Relaxed structures: MnPt2Ni4

In MnPt2Ni4, every Mn atom was replaced by Fe or Pd. Each began in the structure of MnPt2Ni4, and the atoms and the lattice relaxed within its symmetry.

MnPt2Ni4 (C2/m), spin-polarized, relaxed in r2SCAN:
{"group": "C2/m", "cell": {"a": 8.53, "b": 2.698, "c": 7.704, "beta": 94.02}, "sites": [["Mn", "2b", 0, 0.5, 0], ["Ni", "4i", 0.0672, 0, 0.3069], ["Ni", "4i", 0.1446, 0.5, 0.5642], ["Pt", "4i", 0.2151, 0, 0.8377]]}

FePt2Ni4 (C2/m), spin-polarized, relaxed in r2SCAN:
{"group": "C2/m", "cell": {"a": 8.487, "b": 2.651, "c": 7.724, "beta": 94.64}, "sites": [["Fe", "2b", 0, 0.5, 0], ["Ni", "4i", 0.0678, 0, 0.3033], ["Ni", "4i", 0.144, 0.5, 0.5645], ["Pt", "4i", 0.2144, 0, 0.8413]]}

PdPt2Ni4 (C2/m), spin-polarized, relaxed in r2SCAN:
{"group": "C2/m", "cell": {"a": 8.64, "b": 2.682, "c": 7.744, "beta": 94.4}, "sites": [["Ni", "4i", 0.0687, 0, 0.3056], ["Ni", "4i", 0.1406, 0.5, 0.5608], ["Pd", "2b", 0, 0.5, 0], ["Pt", "4i", 0.2188, 0, 0.8324]]}
